Relaxed structures: La2RuAlO6

In La2RuAlO6, a fraction x of the La atoms was replaced by Bi. Every composition used one cell of 10 atoms with 2 of these sites, and the atoms and the lattice relaxed.

La2RuAlO6 (R-3), spin-polarized, relaxed in TM (VASP):
{"group": "R-3", "cell": {"a": 5.557, "c": 13.103}, "sites": [["Al", "3b", 0, 0, 0.5], ["La", "6c", 0, 0, 0.2494], ["O", "18f", 0.0177, 0.4465, 0.2484], ["Ru", "3a", 0, 0, 0]]}

LaBiRuAlO6 (R3), spin-polarized, relaxed in PBEsol (our DFT code):
{"group": "R3", "cell": {"a": 5.567, "c": 12.837}, "sites": [["Al", "3a", 0, 0, 0.5022], ["Bi", "3a", 0, 0, 0.2657], ["La", "3a", 0, 0, 0.7543], ["O", "9b", 0.0151, 0.4377, 0.2494], ["O", "9b", 0.1145, 0.7505, 0.0762], ["Ru", "3a", 0, 0, 0.001]]}

LaBiRuAlO6 (R3), spin-polarized, relaxed in TM (VASP):
{"group": "R3", "cell": {"a": 5.596, "c": 12.906}, "sites": [["Al", "3a", 0, 0, 0.5019], ["Bi", "3a", 0, 0, 0.2652], ["La", "3a", 0, 0, 0.7541], ["O", "9b", 0.0179, 0.4397, 0.249], ["O", "9b", 0.1165, 0.7509, 0.077], ["Ru", "3a", 0, 0, 0.0009]]}

Bi2RuAlO6 (R-3), spin-polarized, relaxed in TM (VASP):
{"group": "R-3", "cell": {"a": 5.617, "c": 12.756}, "sites": [["Al", "3b", 0, 0, 0.5], ["Bi", "6c", 0, 0, 0.2615], ["O", "18f", 0.0318, 0.4417, 0.2564], ["Ru", "3a", 0, 0, 0]]}
